Crystal record: NiCu2Sn (P4/mmm)

NiCu2Sn was built from NiCu2In (P4/mmm) by replacing In by Sn.

How was it computed?
VASP relaxed the cell in r2SCAN, with PBE PAW potentials (Ni, Cu, Sn_d), a 500 eV cutoff, Gaussian smearing of 0.1 eV. A copy was also relaxed with PBEsol (VASP) and LDA (GPAW).

Computing times, on virtual CPUs of a shared Intel Xeon server
Method | k-points | One run
r2SCAN (VASP) | 10×10×10 | not given
PBEsol (VASP) | 10×10×10 | not given
LDA (GPAW) | 10×10×10 | 3.5 min on 2 CPUs
r2SCAN-L (VASP) | 10×10×10 | not given
One run is the wall time to compute the 4-atom cell from scratch, at fixed geometry with those k-points, plus any analysis of its bands, orbitals and charges, which differs between methods.

The properties listed below are for a state with no moment on Ni. The thermal expansion is from quasi-harmonic theory to first order, for the perfect crystal. Against 74 measured crystals, r2SCAN's mean coefficient was typically 10% off, and one time in ten 30% or more. PBEsol's was no worse, at 9% and 21%. The phonons were computed in supercells, with k-meshes of their own and a smearing of 0.3 eV. The heat capacity is that of harmonic phonons and any free electrons at the static lattice, with the work of expansion. Against 65 measured crystals, the heat capacity in r2SCAN or PBEsol was typically 1.5% off, and one time in ten 5% or more.

Where are the atoms?
The crystal is tetragonal (P4/mmm). Its primitive cell in POSCAR format:
NiCu2Sn
1.0
3.7109 0 0
0 3.7109 0
0 0 3.9143
Ni Cu Sn
1 2 1
Direct
0 0 0
0 0.5 0.5
0.5 0 0.5
0.5 0.5 0

What is known of its stability?
At 0 K, r2SCAN finds no imaginary vibration at the zone centre.

What does the calculation predict?
Method | Formation energy (eV/atom) | Volume per atom (Å³) | Mean linear thermal expansion coefficient at 300 K (10⁻⁶/K) | Heat capacity at constant pressure at 300 K (J/(K·mol of atoms))
r2SCAN | −0.009 | 13.48 | 16.5 | 25.0
PBEsol | −0.074 | 13.29 | 16.1 | 25.0
LDA | −0.073 | 12.81 | n/a | n/a

It has no band gap in r2SCAN, and the states at the Fermi level are mainly Ni d and Cu d.

What has been measured?
A sample of this composition has been made, with a cell that fits Fm-3m (Schmetterer et al., 2014).